Mg2Ru2Sn (P4/mbm)

The starting structure is a calculated one from the Alexandria database (agm002344309).

Method
r2SCAN: meta-GGA DFT (our DFT code), gave the structure
HSE06: hybrid DFT (our DFT code), at the r2SCAN geometry
PBEsol: plane-wave DFT (our DFT code), relaxed for itself

Computing times, on virtual CPUs of a shared AMD EPYC server
Method | k-points | One run
r2SCAN (our DFT code) | 5×5×8 | 46 s on 1 CPU
r2SCAN (VASP) | 5×5×8 | not given
PBEsol (our DFT code) | 5×5×8 | 28 s on 1 CPU
r2SCAN+SOC (our DFT code) | 5×5×8 | 46 s on 2 CPUs
HSE06 (our DFT code) | 5×5×8 | 44 s on 6 CPUs
PBEsol+DMFT (w2dynamics) | 8×6×6 | not given
One run is the wall time to compute the 10-atom cell from scratch, at fixed geometry with those k-points, plus any analysis of its bands, orbitals and charges, which differs between methods. DMFT's k-points and times are for primitive cells, which can have fewer atoms, and one run covers its bands and all the iterations of its loop.

HSE06 tends to make a metal's bands too wide and its moments too large, so a GGA is often nearer to measurement. The density of states is a broadened average over interpolated bands, and can be 20% or more from the value at the Fermi level itself.

Structure
The crystal is tetragonal (P4/mbm). Its primitive cell in POSCAR format:
Mg2Ru2Sn
1.0
6.5865 0 0
0 6.5865 0
0 0 4.203
Mg Ru Sn
4 4 2
Direct
0.1647 0.6647 0
0.8353 0.3353 0
0.3353 0.1647 0
0.6647 0.8353 0
0.3692 0.8692 0.5
0.6308 0.1308 0.5
0.1308 0.3692 0.5
0.8692 0.6308 0.5
0 0 0.5
0.5 0.5 0.5

Properties
Property | Method and value
Formation energy (eV/atom) | r2SCAN gives −0.087, PBEsol gives −0.046
Volume per atom (Å³) | r2SCAN gives 18.23, PBEsol gives 17.97
Bulk modulus (GPa) | PBEsol gives 106
Density of states at E_F (states/eV per atom) | r2SCAN gives 0.83, HSE06 gives 0.61, PBEsol gives 0.89
Shear modulus (GPa) | PBEsol gives 42
Debye temperature from elasticity (K) | PBEsol gives 315

It has no band gap in r2SCAN, and the states at the Fermi level are mainly Ru d. It has none in HSE06 either. Dynamical mean-field theory (PBEsol+DMFT in w2dynamics; U = 4.7 eV and J = 0.62 eV on Ru d) describes the paramagnet at 600 K. Such results depend on U and J. The paramagnet is a Fermi liquid. It has a mass enhancement of 1.3 and no large unscreened d moment.

Stability
At 0 K, PBEsol finds no imaginary vibration at the zone centre, though the machine-learned potential MACE-MPA-0 finds it unstable, with imaginary vibration in a supercell of 80 atoms (down to 52i cm⁻¹).